Relaxed structures: Sc2GaN3

In Sc2GaN3, every Sc atom was replaced by Al, Y or In. Each began in the structure of Sc2GaN3, and the atoms and the lattice relaxed within its symmetry.

Sc2GaN3 (I4/mmm), relaxed in WC (SIESTA):
{"group": "I4/mmm", "cell": {"a": 3.133, "c": 13.195}, "sites": [["Ga", "2b", 0, 0, 0.5], ["N", "2a", 0, 0, 0], ["N", "4e", 0, 0, 0.3352], ["Sc", "4e", 0, 0, 0.1635]]}

Y2GaN3 (I4/mmm), unstable to distortion according to a learned potential, relaxed in r2SCAN (VASP):
{"group": "I4/mmm", "cell": {"a": 3.405, "c": 13.801}, "sites": [["Ga", "2b", 0, 0, 0.5], ["N", "2a", 0, 0, 0], ["N", "4e", 0, 0, 0.3434], ["Y", "4e", 0, 0, 0.1586]]}

Y2GaN3 (I4/mmm), unstable to distortion according to a learned potential, relaxed in WC (SIESTA):
{"group": "I4/mmm", "cell": {"a": 3.386, "c": 13.856}, "sites": [["Ga", "2b", 0, 0, 0.5], ["N", "2a", 0, 0, 0], ["N", "4e", 0, 0, 0.3407], ["Y", "4e", 0, 0, 0.1595]]}

In2GaN3 (I4/mmm), unstable to distortion according to a learned potential, relaxed in PBEsol (VASP):
{"group": "I4/mmm", "cell": {"a": 3.216, "c": 13.526}, "sites": [["Ga", "2b", 0, 0, 0.5], ["In", "4e", 0, 0, 0.1627], ["N", "2a", 0, 0, 0], ["N", "4e", 0, 0, 0.3415]]}
